BeNi2O4 (Fd-3m)

The starting structure is that of BeCo2O4 (Fd-3m), with Co replaced by Ni.

VASP relaxed the atoms and the lattice in PBE+U, with PBE PAW potentials (Be, O, Ni_pv), a 520 eV cutoff, Gaussian smearing of 0.05 eV, U = 6.2 eV on Ni d and 5×5×5 k-points along the computed cell's own vectors. r2SCAN was run once at that geometry, with no U, from the same starting spins. The spins are collinear and spin–orbit coupling is left out, so no moment has an orbital part. An atom's moment is the part within a sphere round it, so the atoms' moments needn't add up to the cell's. In a test, such moments on V to Ni lay typically 0.2 to 0.4 μB from measured ordered moments. In a test, a search of spin orders like the one below ended with antiparallel spins for three in four known antiferromagnets, and with parallel ones for seven in eight ferromagnets.

Computing times, on virtual CPUs of a shared Intel Xeon server
Method | k-points | Work | Runs | Total CPU time
PBE+U (VASP) | 5×5×5 | 1 cell of 14 atoms, relaxed | 12 | 4 h
r2SCAN (VASP) | 5×5×5 | 1 cell of 14 atoms, fixed geometry | 1 | 5.5 min
A total includes any relaxation, mostly from another method's geometry, and further runs for band edges, spin states, other properties or references, whose cells and meshes can differ.

A machine-learned potential finds that the relaxed structure, once disturbed, distorts and gains about 16 meV per atom or more. In a metal, r2SCAN tends to overstate moments. The PBE+U formation energy is against the pure elements, each relaxed by the same method but with no U on Ni. It includes the fitted corrections of Wang et al. (2021) that the Materials Project uses: −0.687 eV for each O and −2.541 eV for each Ni. In a test on known compounds, such values lay typically 0.05 eV per atom from measured enthalpies, and over 0.18 in one case of ten. It doesn't show whether the crystal is stable against other compounds.

The crystal is cubic (Fd-3m). Its 14-atom cell in fractional coordinates:
a, b, c = 5.586, 5.586, 5.586 Å; α, β, γ = 60°, 60°, 60°
Be 0 0 0
Be 0.25 0.25 0.25
O 0.8784 0.3739 0.3739
O 0.8761 0.3716 0.8761
O 0.8761 0.8761 0.3716
O 0.3739 0.8784 0.3739
O 0.3739 0.3739 0.3739
O 0.3716 0.8761 0.8761
O 0.8761 0.8761 0.8761
O 0.3739 0.3739 0.8784
Ni 0.625 0.625 0.125
Ni 0.625 0.625 0.625
Ni 0.625 0.125 0.625
Ni 0.125 0.625 0.625

Spin moments in μB, in the same order of atoms:
PBE+U: 0.04 0.04 −0.20 −0.20 −0.20 −0.20 −0.20 −0.20 −0.20 −0.20 1.44 1.44 1.44 1.44
r2SCAN: 0.04 0.04 −0.03 −0.03 −0.03 −0.03 −0.03 −0.03 −0.03 −0.03 1.05 1.05 1.05 1.05

Net spin moment of the 14-atom cell: PBE+U gives 4.00 μB, r2SCAN gives 4.00 μB
Formation energy: PBE+U gives −1.514 eV/atom
Volume: PBE+U gives 8.80 Å³ per atom

In PBE+U the state given has parallel spins, and no gap or one of under 0.1 eV. Its spins started with sizes of 1 μB on Ni. The crystal was first relaxed from a start with parallel spins, and two other patterns of signs were then tried at that geometry. The first state is the one given. The nearest other had antiparallel spins that cancel, and lay 73 meV per atom of Ni above it. An order that wasn't tried may lie lower. The relaxation kept the symmetry of the atoms and their starting spins. Any distortions of under 0.02 Å were then averaged out.